Cd3Zn2SeTe4 (I-4m2)

The starting structure is that of CdTe (F-43m), with 1/5 of the Te replaced by Se and 2/5 of the Cd replaced by Zn in one ordered arrangement.

Method
Structure relaxed by HSE06 in our DFT code. Relaxed separately: r2SCAN (our DFT code) and the machine-learned potential MACE-MPA-0.

Computing times, on virtual CPUs of a shared AMD EPYC server
Method | k-points | One run
HSE06 (our DFT code) | 5×5×5 | 65 s on 8 CPUs
r2SCAN (our DFT code) | 5×5×5 | 1.8 min on 1 CPU
MACE-MPA-0 | n/a | under 1 s on 1 CPU
One run is the wall time to compute the 10-atom cell from scratch, at fixed geometry with those k-points, plus any analysis of its bands, orbitals and charges, which differs between methods.

Spin-orbit coupling is left out of the properties listed below, though the crystal holds Te.

Structure
The crystal is tetragonal (I-4m2). Its primitive cell in POSCAR format:
Cd3Zn2SeTe4
1.0
0 -4.4555 0
-4.4555 0 0
2.2277 -2.2277 -15.8101
Zn Se Cd Te
2 1 3 4
Direct
0.29 0.71 0.4199
0.71 0.29 0.5801
0.25 0.25 0.5
0.8911 0.1089 0.2179
0.1089 0.8911 0.7821
0.5 0.5 0
0.6635 0.8365 0.6731
0.0545 0.4455 0.8911
0.4455 0.0545 0.1089
0.8365 0.6635 0.3269

Properties
Property | Method and value
Band gap (eV) | HSE06 gives 1.58, r2SCAN gives 1.21
Formation energy (eV/atom) | HSE06 gives −0.621, r2SCAN gives −0.583, MACE-MPA-0 gives −0.503
Volume per atom (Å³) | HSE06 gives 31.39, r2SCAN gives 31.14, MACE-MPA-0 gives 32.44
Bulk modulus (GPa) | MACE-MPA-0 gives 40
Harmonic-mean electron mass (m_e) | r2SCAN gives 0.097
Harmonic-mean hole mass (m_e) | r2SCAN gives 0.23

In HSE06 the gap is direct. Local-orbital LDA in the program SIESTA disagrees on the band gap, giving 0.55 eV. PBEsol in our DFT code disagrees on the band gap, giving 0.69 eV.

Stability
At 0 K, PBEsol in our DFT code finds no imaginary vibration at the zone centre.